Relaxed structures: SmCuGa3

In SmCuGa3, every Cu atom was replaced by Pd, Ag, Pt or Au. Each began in the structure of SmCuGa3, and the atoms and the lattice relaxed within its symmetry.

SmCuGa3 (I-4m2), spin-polarized, relaxed in PBE (VASP):
{"group": "I-4m2", "cell": {"a": 4.227, "c": 10.719}, "sites": [["Cu", "2d", 0, 0.5, 0.75], ["Ga", "2c", 0, 0.5, 0.25], ["Ga", "4e", 0, 0, 0.3828], ["Sm", "2a", 0, 0, 0]]}

SmCuGa3 (I-4m2), spin-polarized, relaxed in r2SCAN (VASP):
{"group": "I-4m2", "cell": {"a": 4.183, "c": 10.627}, "sites": [["Cu", "2d", 0, 0.5, 0.75], ["Ga", "2c", 0, 0.5, 0.25], ["Ga", "4e", 0, 0, 0.3825], ["Sm", "2a", 0, 0, 0]]}

SmPdGa3 (I-4m2), spin-polarized, relaxed in PBE (VASP):
{"group": "I-4m2", "cell": {"a": 4.274, "c": 10.832}, "sites": [["Ga", "2c", 0, 0.5, 0.25], ["Ga", "4e", 0, 0, 0.3833], ["Pd", "2d", 0, 0.5, 0.75], ["Sm", "2a", 0, 0, 0]]}

SmPdGa3 (I-4m2), spin-polarized, relaxed in r2SCAN (VASP):
{"group": "I-4m2", "cell": {"a": 4.246, "c": 10.678}, "sites": [["Ga", "2c", 0, 0.5, 0.25], ["Ga", "4e", 0, 0, 0.3827], ["Pd", "2d", 0, 0.5, 0.75], ["Sm", "2a", 0, 0, 0]]}

SmAgGa3 (I-4m2), spin-polarized, relaxed in PBE (VASP):
{"group": "I-4m2", "cell": {"a": 4.338, "c": 11.007}, "sites": [["Ag", "2d", 0, 0.5, 0.75], ["Ga", "2c", 0, 0.5, 0.25], ["Ga", "4e", 0, 0, 0.387], ["Sm", "2a", 0, 0, 0]]}

SmAgGa3 (I-4m2), spin-polarized, relaxed in r2SCAN (VASP):
{"group": "I-4m2", "cell": {"a": 4.295, "c": 10.911}, "sites": [["Ag", "2d", 0, 0.5, 0.75], ["Ga", "2c", 0, 0.5, 0.25], ["Ga", "4e", 0, 0, 0.3869], ["Sm", "2a", 0, 0, 0]]}

SmPtGa3 (I-4m2), spin-polarized, unstable to distortion according to a learned potential, relaxed in PBE (VASP):
{"group": "I-4m2", "cell": {"a": 4.257, "c": 10.855}, "sites": [["Ga", "2c", 0, 0.5, 0.25], ["Ga", "4e", 0, 0, 0.3838], ["Pt", "2d", 0, 0.5, 0.75], ["Sm", "2a", 0, 0, 0]]}

SmPtGa3 (I-4m2), spin-polarized, unstable to distortion according to a learned potential, relaxed in r2SCAN (VASP):
{"group": "I-4m2", "cell": {"a": 4.224, "c": 10.742}, "sites": [["Ga", "2c", 0, 0.5, 0.25], ["Ga", "4e", 0, 0, 0.3833], ["Pt", "2d", 0, 0.5, 0.75], ["Sm", "2a", 0, 0, 0]]}

SmAuGa3 (I-4m2), spin-polarized, relaxed in r2SCAN (VASP):
{"group": "I-4m2", "cell": {"a": 4.315, "c": 10.713}, "sites": [["Au", "2d", 0, 0.5, 0.75], ["Ga", "2c", 0, 0.5, 0.25], ["Ga", "4e", 0, 0, 0.3854], ["Sm", "2a", 0, 0, 0]]}

SmAgGa3 (I-4m2), held on the lattice of SmCuGa3, spin-polarized, relaxed in PBE (VASP):
{"group": "I-4m2", "cell": {"a": 4.226, "c": 10.718}, "sites": [["Ag", "2d", 0, 0.5, 0.75], ["Ga", "2c", 0, 0.5, 0.25], ["Ga", "4e", 0, 0, 0.3878], ["Sm", "2a", 0, 0, 0]]}

SmAgGa3 (I-4m2), held on the lattice of SmCuGa3, spin-polarized, relaxed in r2SCAN (VASP):
{"group": "I-4m2", "cell": {"a": 4.182, "c": 10.63}, "sites": [["Ag", "2d", 0, 0.5, 0.75], ["Ga", "2c", 0, 0.5, 0.25], ["Ga", "4e", 0, 0, 0.3878], ["Sm", "2a", 0, 0, 0]]}
